Relaxed structures: RuCo2Si6

Biaxial strain was applied to RuCo2Si6 in the (11-20) plane. Positive strain is tensile. Indices refer to the conventional cell of the ordered crystal (P-3m1). On the cubic axes of the simpler crystal in which Co and Ru aren't told apart, (11-20) is of the type {110}. The atoms and the rest of the lattice relaxed, so that the only stress is the imposed one.

RuCo2Si6 (P-3m1), -1% biaxial strain in the (11-20) plane, relaxed in PBEsol (VASP):
{"group": "C2/m", "cell": {"a": 6.473, "b": 3.817, "c": 9.55, "beta": 90.0}, "sites": [["Co", "4i", 0.1664, 0.5, 0.342], ["Ru", "2a", 0, 0, 0], ["Si", "4i", 0.0012, 0, 0.2613], ["Si", "4i", 0.1632, 0.5, 0.1086], ["Si", "4i", 0.1687, 0.5, 0.581]]}

RuCo2Si6 (P-3m1), +1% biaxial strain in the (11-20) plane, relaxed in PBEsol (VASP):
{"group": "C2/m", "cell": {"a": 6.603, "b": 3.734, "c": 9.743, "beta": 90.0}, "sites": [["Co", "4i", 0.1666, 0.5, 0.3419], ["Ru", "2a", 0, 0, 0], ["Si", "4i", 0.0015, 0, 0.7397], ["Si", "4i", 0.1649, 0.5, 0.5788], ["Si", "4i", 0.1696, 0.5, 0.1112]]}

RuCo2Si6 (P-3m1), +2% biaxial strain in the (11-20) plane, relaxed in PBEsol (VASP):
{"group": "C2/m", "cell": {"a": 6.669, "b": 3.691, "c": 9.839, "beta": 90.0}, "sites": [["Co", "4i", 0.1668, 0.5, 0.3416], ["Ru", "2a", 0, 0, 0], ["Si", "4i", 0.0031, 0, 0.7405], ["Si", "4i", 0.1625, 0.5, 0.5774], ["Si", "4i", 0.1724, 0.5, 0.1119]]}

RuCo2Si6 (P-3m1), +2% biaxial strain in the (11-20) plane, other dimensions held, relaxed in PBEsol (VASP):
{"group": "C2/m", "cell": {"a": 6.669, "b": 3.775, "c": 9.839, "beta": 90.0}, "sites": [["Co", "4i", 0.1664, 0.5, 0.3418], ["Ru", "2a", 0, 0, 0], ["Si", "4i", 0.0015, 0, 0.7398], ["Si", "4i", 0.1652, 0.5, 0.5788], ["Si", "4i", 0.1694, 0.5, 0.1112]]}
